Relaxed structures: Ge2N2O

In Ge2N2O, one O atom in 6 was replaced by F, P or Cl. All runs used one cell of 30 atoms, in which the atoms and the lattice relaxed.

Ge2N2O (Cm), relaxed in PBEsol (GPAW):
{"group": "Cm", "cell": {"a": 5.794, "b": 9.374, "c": 5.143, "beta": 90.0}, "sites": [["Ge", "4b", 0.1557, 0.1739, 0.8828], ["Ge", "4b", 0.3443, 0.3261, 0.3828], ["N", "4b", 0.1303, 0.2045, 0.2348], ["N", "4b", 0.3696, 0.2956, 0.7348], ["O", "2a", 0.2495, 0.5, 0.2926], ["O", "2a", 0.2506, 0, 0.7928]]}

F substituting for O in Ge2N2O (Cm), 1 in 6, relaxed in PBEsol (GPAW):
30
Lattice="2.5018 -4.9888 -5.1788 -5.581 0.0137 -5.1788 3.0754 4.969 -5.1747" pbc="T T T"
O -0.748 -1.208 -13.983
O -2.338 -3.777 -11.409
O 0.744 1.203 -11.385
Ge 1.89 -0.104 -10.961
Ge -0.936 1.646 -10.961
N 2.101 -0.393 -9.147
N -1.289 1.705 -9.147
F -0.745 -1.204 -8.8
Ge 1.094 -1.728 -8.38
Ge 3.717 0.102 -8.36
Ge -2.034 0.208 -8.38
Ge -1.567 3.372 -8.36
N 0.426 -4.582 -6.564
N -4.291 -1.663 -6.564
N 1.312 -1.702 -6.563
N -2.109 0.415 -6.563
N 3.51 0.377 -6.544
N -1.229 3.31 -6.544
O 0.74 1.195 -6.326
Ge 1.572 -3.363 -5.769
Ge -3.711 -0.093 -5.769
Ge 1.866 -0.094 -5.82
Ge -0.917 1.628 -5.82
N 1.249 -3.298 -3.956
N -3.509 -0.353 -3.956
N 1.976 -0.355 -3.99
N -1.199 1.61 -3.99
O -0.806 -1.302 -3.603
Ge 0.898 -1.646 -3.19
Ge -1.873 0.069 -3.19

P substituting for O in Ge2N2O (Cm), 1 in 6, spin-polarized, relaxed in PBEsol (GPAW):
30
Lattice="2.5605 -4.9974 -5.127 -5.6148 0.0624 -5.127 3.0314 4.898 -5.1026" pbc="T T T"
O -0.726 -1.173 -13.802
O -2.345 -3.79 -11.325
O 0.73 1.179 -11.228
Ge 1.902 -0.106 -10.807
Ge -0.944 1.655 -10.807
P -1.073 -1.734 -9.143
N 2.14 -0.431 -9.016
N -1.34 1.723 -9.016
Ge 1.047 -1.748 -8.302
Ge -2.032 0.157 -8.302
Ge 3.74 0.055 -8.234
Ge -1.619 3.372 -8.234
N 0.47 -4.536 -6.493
N 1.365 -1.7 -6.482
N -4.269 -1.603 -6.493
N -2.131 0.464 -6.482
N 3.523 0.342 -6.424
O 0.717 1.158 -6.353
N -1.266 3.306 -6.424
Ge 1.637 -3.344 -5.702
Ge 1.844 -0.08 -5.734
Ge -3.723 -0.027 -5.702
Ge -0.895 1.615 -5.734
N 1.304 -3.263 -3.895
N -3.502 -0.289 -3.895
N 1.857 -0.211 -3.895
N -1.017 1.568 -3.895
O -0.844 -1.364 -3.483
Ge 0.894 -1.607 -3.153
Ge -1.837 0.083 -3.153

Cl substituting for O in Ge2N2O (Cm), 1 in 6, relaxed in PBEsol (GPAW):
30
Lattice="2.5576 -5.0332 -5.1933 -5.6456 0.0438 -5.1933 3.0768 4.9714 -5.1813" pbc="T T T"
O -0.72 -1.163 -13.973
O -2.362 -3.817 -11.412
O 0.725 1.172 -11.352
Ge 1.923 -0.109 -10.974
Ge -0.955 1.673 -10.974
N 2.183 -0.429 -9.164
N -1.357 1.762 -9.164
Cl -0.975 -1.575 -9.038
Ge 1.274 -1.825 -8.399
Ge 3.782 0.106 -8.355
Ge -2.201 0.326 -8.399
Ge -1.593 3.432 -8.355
N 0.446 -4.569 -6.588
N 1.405 -1.734 -6.581
N -4.288 -1.639 -6.588
N -2.179 0.484 -6.581
N 3.529 0.395 -6.545
O 0.706 1.141 -6.451
N -1.221 3.335 -6.545
Ge 1.865 -0.083 -5.855
Ge -0.906 1.632 -5.855
Ge 1.619 -3.392 -5.765
Ge -3.758 -0.064 -5.765
N 1.283 -3.288 -3.957
N -3.515 -0.319 -3.957
N 1.874 -0.27 -4.003
N -1.078 1.557 -4.003
O -0.847 -1.369 -3.524
Ge 0.888 -1.639 -3.188
Ge -1.863 0.064 -3.188
